Relaxed structures: TiZr2N

In TiZr2N, every Ti atom was replaced by Si, Nb, Mo or Ru. Each began in the structure of TiZr2N, and the atoms and the lattice relaxed within its symmetry.

TiZr2N (Immm), relaxed in PBEsol (GPAW):
{"group": "Immm", "cell": {"a": 3.277, "b": 4.073, "c": 9.846}, "sites": [["N", "2d", 0, 0.5, 0], ["Ti", "2a", 0, 0, 0], ["Zr", "4i", 0, 0, 0.347]]}

SiZr2N (Immm), unstable to distortion according to a learned potential, relaxed in PBEsol (GPAW):
{"group": "Immm", "cell": {"a": 3.326, "b": 3.788, "c": 9.718}, "sites": [["N", "2d", 0, 0.5, 0], ["Si", "2a", 0, 0, 0], ["Zr", "4i", 0, 0, 0.3456]]}

NbZr2N (Immm), relaxed in PBEsol (GPAW):
{"group": "Immm", "cell": {"a": 3.287, "b": 4.184, "c": 9.732}, "sites": [["N", "2d", 0, 0.5, 0], ["Nb", "2a", 0, 0, 0], ["Zr", "4i", 0, 0, 0.3438]]}

MoZr2N (Immm), relaxed in PBEsol (GPAW):
{"group": "Immm", "cell": {"a": 3.294, "b": 3.975, "c": 9.895}, "sites": [["Mo", "2a", 0, 0, 0], ["N", "2d", 0, 0.5, 0], ["Zr", "4i", 0, 0, 0.3447]]}

RuZr2N (Immm), unstable to distortion according to a learned potential, relaxed in PBEsol (GPAW):
{"group": "Immm", "cell": {"a": 3.193, "b": 4.009, "c": 9.837}, "sites": [["N", "2d", 0, 0.5, 0], ["Ru", "2a", 0, 0, 0], ["Zr", "4i", 0, 0, 0.349]]}

RuZr2N (Immm), held on the lattice of TiZr2N, relaxed in r2SCAN (VASP):
{"group": "Immm", "cell": {"a": 3.327, "b": 4.089, "c": 9.964}, "sites": [["N", "2d", 0, 0.5, 0], ["Ru", "2a", 0, 0, 0], ["Zr", "4i", 0, 0, 0.3516]]}

RuZr2N (Immm), held on the lattice of TiZr2N, relaxed in PBEsol (GPAW):
{"group": "Immm", "cell": {"a": 3.277, "b": 4.073, "c": 9.846}, "sites": [["N", "2d", 0, 0.5, 0], ["Ru", "2a", 0, 0, 0], ["Zr", "4i", 0, 0, 0.3506]]}
